Relaxed structures: NaAgO

One point defect at a time was put into NaAgO: Ag-on-Na antisite; Li interstitial. The perfect cell has 36 atoms. Its lattice was held, and the atoms relaxed.

A neutral Ag-on-Na antisite in NaAgO (I4/mmm), 36-atom cell, relaxed in PBEsol (VASP):
{"group": "Imm2", "cell": {"a": 9.36, "b": 13.914, "c": 9.36}, "sites": [["Ag", "2b", 0, 0.5, 0.7001], ["Ag", "4c", 0.1552, 0, 0.8376], ["Ag", "4c", 0.1589, 0, 0.1583], ["Ag", "8e", 0.1574, 0.3328, 0.1568], ["Ag", "8e", 0.1582, 0.3393, 0.8426], ["Na", "2b", 0, 0.5, 0.3455], ["Na", "4c", 0.1632, 0, 0.4989], ["Na", "4d", 0, 0.1667, 0.3367], ["Na", "4d", 0, 0.1684, 0.6628], ["Na", "8e", 0.1639, 0.3356, 0.4975], ["O", "2a", 0, 0, 0.3091], ["O", "2a", 0, 0, 0.6847], ["O", "4c", 0.1959, 0.5, 0.4953], ["O", "4d", 0, 0.3333, 0.3077], ["O", "4d", 0, 0.3413, 0.6888], ["O", "8e", 0.1906, 0.1682, 0.5002]]}

A neutral Li interstitial in NaAgO (I4/mmm), 36-atom cell, relaxed in PBEsol (VASP):
37
Lattice="0 9.3603 0 9.3603 0 0 -4.6802 -4.6802 -6.9568" pbc="T T T"
Ag -3.18 -3.18 -4.797
Ag 3.261 -3.175 -4.811
Ag -3.175 3.261 -4.811
Ag 3.274 3.274 -4.821
Na 0.043 -3.1 -4.678
O 4.719 -1.733 -4.713
Na -3.1 0.043 -4.678
Na 3.169 0.044 -4.687
O 4.718 1.823 -4.709
Na 0.044 3.169 -4.687
O -1.733 4.719 -4.713
O 1.823 4.718 -4.709
Na 4.648 -1.44 -2.4
O 6.502 0.05 -2.362
O 2.797 0.179 -2.385
Na 4.705 1.571 -2.389
O 0.179 2.797 -2.385
Na -1.44 4.648 -2.4
Na 1.571 4.705 -2.389
O 0.05 6.502 -2.362
Ag -1.442 -1.442 -2.263
Ag 1.443 -1.334 -2.265
Ag -1.334 1.443 -2.265
Li 1.479 1.479 -2.298
Na 6.191 0.049 -0.062
Na 3.215 0.055 -0.084
O 4.719 1.847 -0.056
Na 0.055 3.215 -0.084
Ag 6.206 3.247 -0.061
O 1.847 4.719 -0.056
O 7.614 4.72 -0.079
Na 0.049 6.191 -0.062
Ag 3.247 6.206 -0.061
Ag 6.207 6.207 -0.098
O 4.72 7.614 -0.079
Ag -0.006 -0.006 -0.02
Ag 3.271 3.271 -0.024
